Relaxed structures: ZnIr2Sn2

Films of ZnIr2Sn2 were cut with (0001), (10-10), (11-20) or (10-11) faces. Each has the bulk's composition, and bare surfaces. Indices refer to the conventional cell of the ordered crystal (P-3m1). The in-plane lattice was held at the bulk's, and all atoms relaxed.

ZnIr2Sn2 (P-3m1), relaxed in r2SCAN+rVV10:
{"group": "P-3m1", "cell": {"a": 4.341, "c": 5.477}, "sites": [["Ir", "2d", "1/3", "2/3", 0.8339], ["Sn", "2d", "1/3", "2/3", 0.339], ["Zn", "1a", 0, 0, 0]]}

The (0001) surface of ZnIr2Sn2 (P-3m1), 11.0 Å film, relaxed in r2SCAN:
10
Lattice="4.3597 0 0 -2.1799 3.7756 0 0 0 22.2012" pbc="T T F"
Sn 0 2.517 6.526
Ir 2.18 1.259 7.503
Zn 0 0 8.343
Ir 0 2.517 9.28
Sn 2.18 1.259 10.201
Sn 0 2.517 12
Ir 2.18 1.259 12.921
Zn 0 0 13.858
Ir 0 2.517 14.698
Sn 2.18 1.259 15.675

The (0001) surface of ZnIr2Sn2 (P-3m1), 11.0 Å film, relaxed in PBEsol:
10
Lattice="4.3435 0 0 -2.1717 3.7615 0 0 0 22.2012" pbc="T T F"
Sn 0 2.508 6.533
Ir 2.172 1.254 7.521
Zn 0 0 8.352
Ir 0 2.508 9.274
Sn 2.172 1.254 10.211
Sn 0 2.508 11.991
Ir 2.172 1.254 12.927
Zn 0 0 13.849
Ir 0 2.508 14.68
Sn 2.172 1.254 15.668

The (0001) surface of ZnIr2Sn2 (P-3m1), 11.0 Å film, relaxed in r2SCAN+rVV10:
10
Lattice="4.3419 0 0 -2.171 3.7602 0 0 0 22.2012" pbc="T T F"
Sn 0 2.507 6.529
Ir 2.171 1.253 7.513
Zn 0 0 8.356
Ir 0 2.507 9.279
Sn 2.171 1.253 10.208
Sn 0 2.507 11.993
Ir 2.171 1.253 12.922
Zn 0 0 13.845
Ir 0 2.507 14.688
Sn 2.171 1.253 15.672

The (10-10) surface of ZnIr2Sn2 (P-3m1), 11.3 Å film, relaxed in r2SCAN:
15
Lattice="4.3597 0 0 0 5.4923 0 0 0 23.0309" pbc="T T F"
Sn 0 1.952 6.429
Ir 0 4.637 6.671
Zn 2.18 5.403 7.657
Ir 0 0.915 8.942
Sn 0 3.616 9.048
Sn 2.18 1.841 10.235
Ir 2.18 4.57 10.283
Zn 0 0 11.515
Ir 2.18 0.923 12.748
Sn 2.18 3.651 12.796
Sn 0 1.876 13.983
Ir 0 4.577 14.089
Zn 2.18 0.089 15.374
Ir 0 0.855 16.36
Sn 0 3.54 16.602

The (10-10) surface of ZnIr2Sn2 (P-3m1), 11.3 Å film, relaxed in PBEsol:
15
Lattice="4.3435 0 0 0 5.4796 0 0 0 23.0309" pbc="T T F"
Sn 0 1.952 6.45
Ir 0 4.633 6.695
Zn 2.172 5.406 7.67
Ir 0 0.898 8.965
Sn 0 3.599 9.06
Sn 2.172 1.844 10.245
Ir 2.172 4.574 10.282
Zn 0 0 11.515
Ir 2.172 0.905 12.749
Sn 2.172 3.636 12.785
Sn 0 1.881 13.971
Ir 0 4.582 14.066
Zn 2.172 0.073 15.361
Ir 0 0.846 16.336
Sn 0 3.527 16.581

The (10-10) surface of ZnIr2Sn2 (P-3m1), 11.3 Å film, relaxed in r2SCAN+rVV10:
15
Lattice="4.3419 0 0 0 5.4766 0 0 0 23.0309" pbc="T T F"
Sn 0 1.941 6.444
Ir 0 4.62 6.682
Zn 2.171 5.393 7.669
Ir 0 0.905 8.959
Sn 0 3.6 9.054
Sn 2.171 1.84 10.244
Ir 2.171 4.562 10.282
Zn 0 0 11.515
Ir 2.171 0.915 12.749
Sn 2.171 3.637 12.787
Sn 0 1.877 13.977
Ir 0 4.572 14.072
Zn 2.171 0.083 15.362
Ir 0 0.857 16.349
Sn 0 3.536 16.587

The (11-20) surface of ZnIr2Sn2 (P-3m1), 8.7 Å film, relaxed in r2SCAN:
20
Lattice="5.4923 0 0 0 7.5513 0 0 0 19.5153" pbc="T T F"
Sn 3.588 1.261 6.372
Sn 1.905 6.29 6.372
Zn 0 3.776 6.494
Ir 0.842 1.269 6.62
Ir 4.65 6.282 6.62
Zn 0 0 8.697
Sn 1.872 2.513 8.667
Ir 4.558 2.523 8.674
Ir 0.934 5.029 8.674
Sn 3.62 5.038 8.667
Ir 0.934 1.253 10.841
Sn 3.62 1.263 10.848
Zn 0 3.776 10.818
Sn 1.872 6.289 10.848
Ir 4.558 6.298 10.841
Ir 4.65 2.506 12.895
Ir 0.842 5.045 12.895
Zn 0 0 13.021
Sn 1.905 2.514 13.144
Sn 3.588 5.037 13.144

The (11-20) surface of ZnIr2Sn2 (P-3m1), 8.7 Å film, relaxed in PBEsol:
20
Lattice="5.4796 0 0 0 7.5231 0 0 0 19.5153" pbc="T T F"
Sn 3.575 1.258 6.381
Sn 1.904 6.265 6.381
Zn 0 3.762 6.497
Ir 0.828 1.259 6.634
Ir 4.652 6.264 6.634
Zn 0 0 8.705
Sn 1.875 2.504 8.67
Ir 4.563 2.513 8.681
Ir 0.917 5.01 8.681
Sn 3.604 5.019 8.67
Ir 0.917 1.248 10.834
Sn 3.604 1.258 10.846
Zn 0 3.762 10.81
Sn 1.875 6.265 10.846
Ir 4.563 6.275 10.834
Ir 4.652 2.502 12.881
Ir 0.828 5.021 12.881
Zn 0 0 13.018
Sn 1.904 2.503 13.134
Sn 3.575 5.02 13.134

The (11-20) surface of ZnIr2Sn2 (P-3m1), 8.7 Å film, relaxed in r2SCAN+rVV10:
20
Lattice="5.4766 0 0 0 7.5204 0 0 0 19.5153" pbc="T T F"
Sn 3.575 1.262 6.377
Sn 1.902 6.258 6.377
Zn 0 3.76 6.496
Ir 0.838 1.262 6.627
Ir 4.638 6.259 6.627
Zn 0 0 8.7
Sn 1.87 2.501 8.67
Ir 4.551 2.512 8.679
Ir 0.925 5.008 8.679
Sn 3.606 5.019 8.67
Ir 0.925 1.248 10.837
Sn 3.606 1.259 10.846
Zn 0 3.76 10.815
Sn 1.87 6.261 10.846
Ir 4.551 6.273 10.837
Ir 4.638 2.498 12.889
Ir 0.838 5.022 12.889
Zn 0 0 13.019
Sn 1.902 2.498 13.138
Sn 3.575 5.023 13.138

The (10-11) surface of ZnIr2Sn2 (P-3m1), 12.4 Å film, relaxed in r2SCAN:
20
Lattice="4.3597 0 0 -2.1799 6.6649 0 0 0 24.3326" pbc="T T F"
Sn 0 5.885 6.516
Ir 0 0.728 7.146
Zn 2.18 2.195 7.361
Ir 0 3.56 8.008
Sn 2.18 5.071 8.499
Sn 0 1.342 9.662
Ir 2.18 2.823 10.139
Zn 0 4.313 10.555
Ir 2.18 5.731 11.14
Sn 2.18 0.56 11.627
Sn 2.18 3.448 12.706
Ir 0 4.942 13.193
Zn 2.18 6.361 13.778
Ir 2.18 1.186 14.193
Sn 0 2.666 14.671
Sn 0 5.602 15.834
Ir 0 0.449 16.325
Zn 2.18 1.813 16.972
Ir 0 3.281 17.187
Sn 2.18 4.788 17.817

The (10-11) surface of ZnIr2Sn2 (P-3m1), 12.4 Å film, relaxed in PBEsol:
20
Lattice="4.3435 0 0 -2.1717 6.6465 0 0 0 24.3326" pbc="T T F"
Sn 0 5.885 6.545
Ir 0 0.745 7.166
Zn 2.172 2.197 7.377
Ir 0 3.544 8.029
Sn 2.172 5.067 8.512
Sn 0 1.341 9.68
Ir 2.172 2.832 10.139
Zn 0 4.304 10.561
Ir 2.172 5.707 11.157
Sn 2.172 0.566 11.625
Sn 2.172 3.432 12.707
Ir 0 4.937 13.176
Zn 2.172 6.34 13.771
Ir 2.172 1.165 14.194
Sn 0 2.657 14.652
Sn 0 5.576 15.821
Ir 0 0.453 16.304
Zn 2.172 1.8 16.956
Ir 0 3.253 17.167
Sn 2.172 4.758 17.787

The (10-11) surface of ZnIr2Sn2 (P-3m1), 12.4 Å film, relaxed in r2SCAN+rVV10:
20
Lattice="4.3419 0 0 -2.171 6.6433 0 0 0 24.3326" pbc="T T F"
Sn 0 5.868 6.53
Ir 0 0.735 7.158
Zn 2.171 2.196 7.372
Ir 0 3.551 8.023
Sn 2.171 5.065 8.513
Sn 0 1.338 9.672
Ir 2.171 2.82 10.14
Zn 0 4.3 10.562
Ir 2.171 5.712 11.149
Sn 2.171 0.564 11.628
Sn 2.171 3.432 12.704
Ir 0 4.927 13.183
Zn 2.171 6.339 13.771
Ir 2.171 1.176 14.193
Sn 0 2.657 14.661
Sn 0 5.574 15.82
Ir 0 0.445 16.309
Zn 2.171 1.799 16.961
Ir 0 3.261 17.174
Sn 2.171 4.77 17.802
